Computed properties of TeAsBr (P63mc)

This crystal was modelled from TeAsCl (P63mc) by replacing Cl by Br.

How was it computed?
HSE06+D3: hybrid DFT (VASP), gave the structure
r2SCAN+D3(BJ): meta-GGA DFT (our DFT code), relaxed for itself
RPA@r2SCAN: random-phase approximation (VASP), at the HSE06+D3 geometry

Computing times, on virtual CPUs of a shared AMD EPYC server
Method | k-points | One run
HSE06+D3 (VASP) | 3×3×1 | not given
r2SCAN+D3(BJ) (our DFT code) | 8×8×2 | 44 s on 1 CPU
r2SCAN (VASP) | 8×8×2 | not given
TASK (GPAW) | 8×8×2 | not given
DD-r2SCANH (VASP) | 4×4×1 | not given
RPA@r2SCAN (VASP) | n/a | not given
One run is the wall time to compute the 6-atom cell from scratch, at fixed geometry with those k-points, plus any analysis of its bands, orbitals and charges, which differs between methods. One run of DD-r2SCANH (VASP) leaves out the run for its permittivity. Semilocal runs correct the energies, forces and stresses of HSE06+D3 (VASP) for a coarse k-mesh, and a single run's time leaves them out. The RPA's time for a cell covers about twenty starts of its program, on the primitive cell and several k-meshes, which count as one run.

Spin-orbit coupling is left out of the properties listed below, though the crystal holds Te. The formation energy's elemental references include the Br2 molecule. The RPA's numerical error is about 5 meV per atom in a crystal with a clear gap and 15 in one without, or at times three times that, so it doesn't resolve smaller differences. HSE06+D3 (VASP): In tests on layered crystals, this functional mostly had a layer's own lattice within 1%, but put the layers 2 to 3% too far apart. The HSE06+D3 k-mesh is coarse, which can put its gap about 0.1 eV off.

Where are the atoms?
data_TeAsBr
_symmetry_space_group_name_H-M 'P63mc'
_symmetry_Int_Tables_number 186
_cell_length_a 3.915
_cell_length_b 3.915
_cell_length_c 12.901
_cell_angle_alpha 90
_cell_angle_beta 90
_cell_angle_gamma 120
loop_
_atom_site_label
_atom_site_fract_x
_atom_site_fract_y
_atom_site_fract_z
Br1 0 0 0.1315
As1 0.6667 0.3333 0.4946
Te1 0.3333 0.6667 0.3731

Te has 3 As at 2.75 Å.

What does the calculation predict?
Band gap (eV): HSE06+D3 gives 1.54, r2SCAN+D3(BJ) gives 1.13
Formation energy (eV/atom): r2SCAN+D3(BJ) gives −0.339, RPA@r2SCAN gives −0.283
Volume per atom (Å³): HSE06+D3 gives 28.55, r2SCAN+D3(BJ) gives 28.74
Harmonic-mean electron mass (m_e): r2SCAN+D3(BJ) gives 0.248
Harmonic-mean hole mass (m_e): r2SCAN+D3(BJ) gives 0.66

In HSE06+D3 the gap is indirect. The cohesive energies that follow leave out zero-point motion and spin-orbit coupling. Auxiliary-field quantum Monte Carlo (AFQMC, in our DFT code with VASP) gives a cohesive energy of 2.50 ± 0.08 eV/atom at the HSE06+D3 geometry, while PBEsol gives 2.86, r2SCAN gives 2.40, Hartree-Fock gives 0.36 and the RPA on Hartree-Fock's orbitals gives 1.95.

What is known of its stability?
At 0 K, HSE06+D3 finds no imaginary vibration at the zone centre.